Crystal record: Mg3Pb3Se2Te4 (P3m1)

Mg3Pb3Se2Te4 was modelled from Mg3Cd3Se2Te4 (P3m1; itself made from CdTe by substitution) by replacing Cd by Pb.

How was it computed?
Structure relaxed by PBEsol in the program VASP. Relaxed separately: the hybrid HSE06 (VASP) and the machine-learned potential MACE-MPA-0.

Computing times, on virtual CPUs of a shared Intel Xeon server
Method | k-points | One run
PBEsol (VASP) | 6×6×1 | not given
TASK (GPAW) | 6×6×1 | 4.6 min on 2 CPUs
HSE12s (VASP) | 4×4×1 | not given
HSE06 (VASP) | 4×4×1 | not given
MACE-MPA-0 | n/a | under 1 s on 1 CPU
One run is the wall time to compute the 12-atom cell from scratch, at fixed geometry with those k-points, plus any analysis of its bands, orbitals and charges, which differs between methods. Semilocal runs correct the energies, forces and stresses of HSE06 (VASP) for a coarse k-mesh, and a single run's time leaves them out.

An atom moved by 0.9 Å as the cell relaxed, so its bonds may not be those that it was built with. A machine-learned potential finds that this structure, once disturbed, distorts and gains at least 61 meV per atom. Spin-orbit coupling is left out of the properties listed below, though the crystal holds Pb and Te. The HSE06 k-mesh is coarse, which can put its gap about 0.1 eV off.

Where are the atoms?
The crystal is trigonal (P3m1). Its primitive cell in extended XYZ format, in Å:
12
Lattice="4.4343 0 0 -2.2172 3.8402 0 0 0 25.0895" pbc="T T T"
Mg 2.217 1.28 4.755
Mg 0 2.56 8.542
Mg 2.217 1.28 11.595
Se 0 2.56 4.141
Se 0 2.56 11.152
Pb 0 2.56 0.945
Pb 0 2.56 16.098
Pb 2.217 1.28 21.077
Te 2.217 1.28 7.622
Te 2.217 1.28 14.493
Te 0 2.56 19.453
Te 2.217 1.28 24.391

What does the calculation predict?
Method | Band gap (eV) | Formation energy (eV/atom) | Volume per atom (Å³) | Highest TO phonon at Γ (cm⁻¹)
PBEsol | 0.50 | −0.568 | 35.60 | 275
HSE06 | 0.87 | −0.737 | 36.47 | n/a
MACE-MPA-0 | n/a | −0.662 | 37.60 | 268

In PBEsol the gap is indirect; the valence edge is mainly Te p; the conduction edge is mainly Pb p and Te p. TASK in the program GPAW disagrees on the band gap, giving 1.25 eV.

What is known of its stability?
At 0 K, PBEsol finds a vibration that is very soft or unstable.